Relaxed structures: As2S3

In a sheet of As2S3, a fraction x of the S atoms was replaced by Se. Every composition used one cell of 10 atoms with 6 of these sites, and the atoms and the in-plane lattice relaxed.

A sheet of As2SeS2, relaxed in PBE (GPAW) (doubtful):
10
Lattice="4.615 0.0472 0 0.0281 11.4924 0 0 0 15.7371" pbc="T T F"
Se 2.264 7.639 6.379
S 2.269 1.101 6.626
As 0.639 5.958 7.109
As 0.695 2.674 7.201
S 4.309 10.132 7.644
S 1.988 4.363 8.093
As 3.017 8.444 8.536
As 2.932 0.236 8.629
S 4.59 6.871 9.111
Se 4.557 1.917 9.358

A sheet of As4Se5S, relaxed in PBE (GPAW) (doubtful):
10
Lattice="4.5665 0.0189 0 -0.0491 11.8586 0 0 0 15.8188" pbc="T T F"
Se 2.215 1.139 6.489
Se 2.187 7.817 6.489
As 0.601 2.838 7.224
As 0.587 6.105 7.224
Se 4.304 10.416 7.544
S 1.941 4.477 8.149
As 2.922 0.246 8.621
As 2.886 8.717 8.621
Se 4.511 1.954 9.366
Se 4.49 7.021 9.366

A sheet of As2Se3, relaxed in PBE (GPAW) (doubtful):
10
Lattice="4.5059 0.0187 0 -0.05 12.0619 0 0 0 15.846" pbc="T T F"
Se 2.182 1.148 6.477
Se 2.154 7.962 6.477
As 0.593 2.857 7.248
As 0.579 6.239 7.248
Se 4.243 10.594 7.522
Se 2.015 4.554 8.324
As 2.857 0.217 8.598
As 2.821 8.898 8.598
Se 4.431 1.94 9.369
Se 4.41 7.188 9.369
